Crystal record: Sc2Pd3Au4 (C2/m)

The starting structure is a calculated one from the Alexandria database (agm005654854).

Method
r2SCAN: meta-GGA DFT (VASP), gave the structure
PBEsol: plane-wave DFT (GPAW), relaxed for itself
PET-OMAD-S: machine-learned potential, relaxed for itself

Computing times, on virtual CPUs of a shared Intel Xeon server
Method | k-points | One run
r2SCAN (VASP) | 9×9×4 | not given
PBEsol (GPAW) | 9×9×4 | 5.9 min on 8 CPUs
MGGAC (VASP) | 9×9×4 | not given
PET-OMAD-S | n/a | under 1 s on 1 CPU
One run is the wall time to compute the 9-atom cell from scratch, at fixed geometry with those k-points, plus any analysis of its bands, orbitals and charges, which differs between methods.

The density of states is a broadened average over interpolated bands, and can be 20% or more from the value at the Fermi level itself.

Structure
The crystal is monoclinic (C2/m). Its primitive cell in JSON:
{"lattice_angstrom": [[4.6375, -2.0419, 0.0144], [4.6375, 2.0419, 0.0144], [-2.9923, 0.0, 8.0416]], "species": ["Sc", "Sc", "Pd", "Pd", "Pd", "Au", "Au", "Au", "Au"], "fractional": [[0.3282, 0.3282, 0.7675], [0.6718, 0.6718, 0.2325], [0.0, 0.0, 0.0], [0.3334, 0.3334, 0.443], [0.6666, 0.6666, 0.557], [0.005, 0.005, 0.3346], [0.995, 0.995, 0.6654], [0.3349, 0.3349, 0.1098], [0.6651, 0.6651, 0.8902]]}

Properties
Method | Formation energy (eV/atom) | Volume per atom (Å³) | Bulk modulus (GPa) | Density of states at E_F (states/eV per atom)
r2SCAN | −0.712 | 16.94 | n/a | 0.48
PBEsol | −0.695 | 16.56 | n/a | 0.50
PET-OMAD-S | −0.714 | 16.39 | 154 | n/a

It has no band gap in r2SCAN.

Stability
At 0 K, PET-OMAD-S finds no imaginary vibration in a supercell of 72 atoms.